Relaxed structures: TaSiC2

The Si and Ta atoms of TaSiC2 were arranged in different patterns on the sites that they share. All patterns used one cell of 16 atoms with 8 of these sites, and the atoms and the lattice relaxed.

TaSiC2 (P3m1), P3m1 order with 38% unlike pairs, relaxed in PBEsol (VASP):
{"group": "P3m1", "cell": {"a": 3.195, "c": 21.989}, "sites": [["C", "1a", 0, 0, 0.0093], ["C", "1a", 0, 0, 0.2611], ["C", "1a", 0, 0, 0.4866], ["C", "1a", 0, 0, 0.7591], ["C", "1b", "1/3", "2/3", 0.1225], ["C", "1b", "1/3", "2/3", 0.6222], ["C", "1c", "2/3", "1/3", 0.3739], ["C", "1c", "2/3", "1/3", 0.8722], ["Si", "1a", 0, 0, 0.0971], ["Si", "1a", 0, 0, 0.3482], ["Si", "1a", 0, 0, 0.8463], ["Si", "1c", "2/3", "1/3", 0.462], ["Ta", "1a", 0, 0, 0.585], ["Ta", "1b", "1/3", "2/3", 0.2202], ["Ta", "1b", "1/3", "2/3", 0.7168], ["Ta", "1c", "2/3", "1/3", 0.9697]]}

TaSiC2 (P3m1), P3m1 order with 25% unlike pairs, relaxed in PBEsol (VASP):
{"group": "P3m1", "cell": {"a": 3.199, "c": 21.919}, "sites": [["C", "1a", 0, 0, 0.0161], ["C", "1a", 0, 0, 0.2439], ["C", "1a", 0, 0, 0.4923], ["C", "1a", 0, 0, 0.7642], ["C", "1b", "1/3", "2/3", 0.1295], ["C", "1b", "1/3", "2/3", 0.6282], ["C", "1c", "2/3", "1/3", 0.3574], ["C", "1c", "2/3", "1/3", 0.8774], ["Si", "1a", 0, 0, 0.1028], ["Si", "1a", 0, 0, 0.3314], ["Si", "1a", 0, 0, 0.8514], ["Si", "1b", "1/3", "2/3", 0.2169], ["Ta", "1a", 0, 0, 0.588], ["Ta", "1b", "1/3", "2/3", 0.7215], ["Ta", "1c", "2/3", "1/3", 0.4557], ["Ta", "1c", "2/3", "1/3", 0.9751]]}
